Relaxed structures: CsK

Films of CsK were cut with (110) or (101) faces. Each has the bulk's composition, and bare surfaces. The in-plane lattice was held at the bulk's, and all atoms relaxed.

CsK (P4/mmm), relaxed in PBEsol (Quantum ESPRESSO) (doubtful):
{"group": "P4/mmm", "cell": {"a": 5.687, "c": 5.338}, "sites": [["Cs", "1a", 0, 0, 0], ["K", "1d", 0.5, 0.5, 0.5]]}

CsK (P4/mmm), relaxed in PBEsol+D3(BJ) (VASP) (doubtful: the k-mesh, or the interpolation on it, may be too coarse):
{"group": "P4/mmm", "cell": {"a": 5.57, "c": 5.218}, "sites": [["Cs", "1a", 0, 0, 0], ["K", "1d", 0.5, 0.5, 0.5]]}

CsK (P4/mmm), relaxed in MS2 (GPAW) (doubtful: it relaxed to a cell whose proportions differ from the given one's by over 8%):
{"group": "P4/mmm", "cell": {"a": 5.695, "c": 5.925}, "sites": [["Cs", "1a", 0, 0, 0], ["K", "1d", 0.5, 0.5, 0.5]]}

The (110) surface of CsK (P4/mmm), 12.2 Å film, relaxed in PBEsol (Quantum ESPRESSO):
6
Lattice="8.0567 0 0 0 5.3168 0 0 0 21.1144" pbc="T T F"
Cs 4.028 0 6.402
K 0 2.658 6.672
Cs 0 0 10.557
K 4.028 2.658 10.557
K 0 2.658 14.442
Cs 4.028 0 14.712

The (110) surface of CsK (P4/mmm), 12.2 Å film, relaxed in PBEsol+D3(BJ) (VASP):
6
Lattice="7.868 0 0 0 5.2178 0 0 0 21.1144" pbc="T T F"
Cs 3.934 0 6.425
K 0 2.609 6.719
Cs 0 0 10.557
K 3.934 2.609 10.557
K 0 2.609 14.395
Cs 3.934 0 14.69

The (110) surface of CsK (P4/mmm), 12.2 Å film, relaxed in MS2 (GPAW):
6
Lattice="8.071 0 0 0 5.9109 0 0 0 21.1144" pbc="T T F"
Cs 4.035 0 6.407
K 0 2.955 6.748
Cs 0 0 10.557
K 4.035 2.955 10.557
K 0 2.955 14.367
Cs 4.035 0 14.708

The (101) surface of CsK (P4/mmm), 11.7 Å film, relaxed in PBEsol (Quantum ESPRESSO):
6
Lattice="7.7924 0.0002 0 -0.0002 5.6969 0 0 0 20.7712" pbc="T T F"
Cs 4.35 0 6.259
K 0.439 2.848 6.653
Cs 0.646 0 10.386
K 4.542 2.848 10.386
K 0.853 2.848 14.118
Cs 4.734 0 14.513

The (101) surface of CsK (P4/mmm), 11.7 Å film, relaxed in PBEsol+D3(BJ) (VASP):
6
Lattice="7.627 0.0002 0 -0.0001 5.5635 0 0 0 20.7712" pbc="T T F"
Cs 4.273 0 6.276
K 0.448 2.781 6.702
Cs 0.632 0 10.386
K 4.446 2.781 10.386
K 0.816 2.781 14.069
Cs 4.619 0 14.495

The (101) surface of CsK (P4/mmm), 11.7 Å film, relaxed in MS2 (GPAW):
6
Lattice="8.1991 0.0002 0 -0.0002 5.707 0 0 0 20.7712" pbc="T T F"
Cs 4.58 0 6.195
K 0.471 2.853 6.515
Cs 0.68 0 10.386
K 4.779 2.853 10.386
K 0.888 2.853 14.256
Cs 4.978 0 14.576
